Relaxed structures: Rh2Ni

Films of Rh2Ni with (10-10) faces were cut to different thicknesses. Each has the bulk's composition, and bare surfaces. Indices refer to the conventional cell of the ordered crystal (P-3m1). On the cubic axes of the simpler crystal in which Ni and Rh aren't told apart, (10-10) is of the type {211}. The in-plane lattice was held at the bulk's, and all atoms relaxed.

Rh2Ni (P-3m1), spin-polarized, relaxed in PBEsol:
{"group": "P-3m1", "cell": {"a": 2.636, "c": 12.596}, "sites": [["Ni", "2d", "1/3", "2/3", 0.0758], ["Rh", "2c", 0, 0, 0.2388], ["Rh", "2d", "1/3", "2/3", 0.587]]}

The (10-10) surface of Rh2Ni (P-3m1), 4.6 Å film, spin-polarized, relaxed in PBEsol:
12
Lattice="2.6361 0 0 0 12.5957 0 0 0 16.8049" pbc="T T F"
Ni 0 0.791 6.641
Rh 1.318 2.845 6.986
Rh 0 7.354 7.083
Rh 0 4.985 7.502
Rh 1.318 9.532 7.56
Ni 0 11.612 8.128
Ni 1.318 0.983 8.677
Rh 0 3.063 9.245
Rh 1.318 7.611 9.303
Rh 1.318 5.242 9.722
Rh 0 9.75 9.819
Ni 1.318 11.805 10.164

The (10-10) surface of Rh2Ni (P-3m1), 6.8 Å film, spin-polarized, relaxed in PBEsol:
18
Lattice="2.6361 0 0 0 12.5957 0 0 0 19.0878" pbc="T T F"
Rh 0 7.474 6.628
Ni 0 0.991 6.835
Rh 1.318 3.057 7.28
Rh 1.318 9.603 7.343
Rh 0 5.222 7.925
Ni 0 11.621 8.124
Ni 1.318 0.963 8.829
Rh 1.318 7.375 8.848
Rh 0 3.033 9.502
Rh 0 9.563 9.586
Rh 1.318 5.22 10.24
Ni 1.318 11.633 10.258
Ni 0 0.975 10.964
Rh 0 7.374 11.163
Rh 1.318 2.993 11.745
Rh 1.318 9.539 11.808
Ni 0 11.605 12.253
Rh 0 5.122 12.46

The (10-10) surface of Rh2Ni (P-3m1), 9.1 Å film, spin-polarized, relaxed in PBEsol:
24
Lattice="2.6361 0 0 0 12.5957 0 0 0 21.3708" pbc="T T F"
Rh 0 7.474 6.578
Ni 0 0.974 6.881
Rh 1.318 3.043 7.282
Rh 1.318 9.6 7.327
Rh 0 5.231 7.9
Ni 0 11.62 8.177
Rh 1.318 7.391 8.806
Ni 1.318 0.974 8.889
Rh 0 3.071 9.523
Rh 0 9.58 9.611
Rh 1.318 5.232 10.275
Ni 1.318 11.626 10.351
Ni 0 0.97 11.02
Rh 0 7.363 11.095
Rh 1.318 3.016 11.76
Rh 1.318 9.525 11.847
Ni 0 11.622 12.481
Rh 0 5.204 12.565
Ni 1.318 0.976 13.193
Rh 1.318 7.365 13.471
Rh 0 2.996 14.044
Rh 0 9.552 14.089
Ni 1.318 11.621 14.489
Rh 1.318 5.121 14.793
